Relaxed structures: CoNiAl2

Biaxial strain was applied to CoNiAl2 in the (001) plane. Positive strain is tensile. The atoms and the rest of the lattice relaxed, so that the only stress is the imposed one.

CoNiAl2 (P4/mmm), relaxed in PBEsol (VASP):
{"group": "P4/mmm", "cell": {"a": 2.827, "c": 5.755}, "sites": [["Al", "2g", 0, 0, 0.2464], ["Co", "1c", 0.5, 0.5, 0], ["Ni", "1d", 0.5, 0.5, 0.5]]}

CoNiAl2 (P4/mmm), +1% biaxial strain in the (001) plane, relaxed in PBEsol (VASP):
{"group": "P4/mmm", "cell": {"a": 2.855, "c": 5.678}, "sites": [["Al", "2g", 0, 0, 0.2468], ["Co", "1c", 0.5, 0.5, 0], ["Ni", "1d", 0.5, 0.5, 0.5]]}

CoNiAl2 (P4/mmm), +2% biaxial strain in the (001) plane, spin-polarized, relaxed in PBEsol (VASP):
{"group": "P4/mmm", "cell": {"a": 2.884, "c": 5.592}, "sites": [["Al", "2g", 0, 0, 0.2461], ["Co", "1c", 0.5, 0.5, 0], ["Ni", "1d", 0.5, 0.5, 0.5]]}

CoNiAl2 (P4/mmm), +3% biaxial strain in the (001) plane, spin-polarized, relaxed in PBEsol (VASP):
{"group": "P4/mmm", "cell": {"a": 2.912, "c": 5.539}, "sites": [["Al", "2g", 0, 0, 0.2463], ["Co", "1c", 0.5, 0.5, 0], ["Ni", "1d", 0.5, 0.5, 0.5]]}

CoNiAl2 (P4/mmm), +3% biaxial strain in the (001) plane, other dimensions held, spin-polarized, relaxed in PBEsol (VASP):
{"group": "P4/mmm", "cell": {"a": 2.912, "c": 5.755}, "sites": [["Al", "2g", 0, 0, 0.2451], ["Co", "1c", 0.5, 0.5, 0], ["Ni", "1d", 0.5, 0.5, 0.5]]}
